Crystal record: FeCoMn2 (F-43m)

This crystal was built from FeCoNi2 (F-43m; itself made from Ni3Fe by substitution) by replacing Ni by Mn.

The geometry is from PBE (our DFT code, 420 eV cutoff) under symmetry constraints. Single-point runs followed with all-electron PBEsol (FLEUR). Values from the machine-learned potential PET-OMat-S and r2SCAN (our DFT code) follow a separate relaxation.

Computing times, on virtual CPUs of a shared Intel Xeon (Granite Rapids) server
Method | k-points | One run
PBE (our DFT code) | 12×12×12 | 1.8 min on 1 CPU
PBEsol (FLEUR) | 12×12×12 | not given
r2SCAN (our DFT code) | 12×12×12 | 1.9 min on 1 CPU
PET-OMat-S | n/a | under 1 s on 1 CPU
One run is the wall time to compute the 4-atom cell from scratch, at fixed geometry with those k-points, plus any analysis of its bands, orbitals and charges, which differs between methods.

The density of states is a broadened average over interpolated bands, and can be 20% or more from the value at the Fermi level itself. The formation energy's elemental references include antiferromagnetic fcc Mn. The Fermi velocity is from interpolated bands, which at times puts it 10 to 20% too low. Bulk FeCoMn2 was computed with parallel spins. At its relaxed geometry under PBE, one antiparallel start ends about 50 meV per magnetic atom higher, and no other order was tried.

Property | PBE | PET-OMat-S | r2SCAN | PBEsol
Formation energy (eV/atom) | 0.068 | 0.044 | n/a | n/a
Spin moment per atom (μB) | 1.71 | n/a | 3.03 | 1.69
Volume per atom (Å³) | 11.41 | 11.28 | n/a | n/a
Bulk modulus (GPa) | n/a | 173 | n/a | n/a
Density of states at E_F (states/eV per atom) | 1.02 | n/a | 0.78 | 1.11
Mean Fermi velocity (10⁵ m/s) | 1.8 | n/a | 3.2 | 1.7

It has no band gap in PBE, and the states at the Fermi level are mainly Mn d.

At 0 K, PET-OMat-S finds no imaginary vibration in a supercell of 32 atoms. In PBE it is unstable against its elements.

The crystal is cubic (F-43m). Its primitive cell in fractional coordinates:
a, b, c = 4.012, 4.012, 4.012 Å; α, β, γ = 60°, 60°, 60°
Fe 0 0 0
Co 0.75 0.75 0.75
Mn 0.25 0.25 0.25
Mn 0.5 0.5 0.5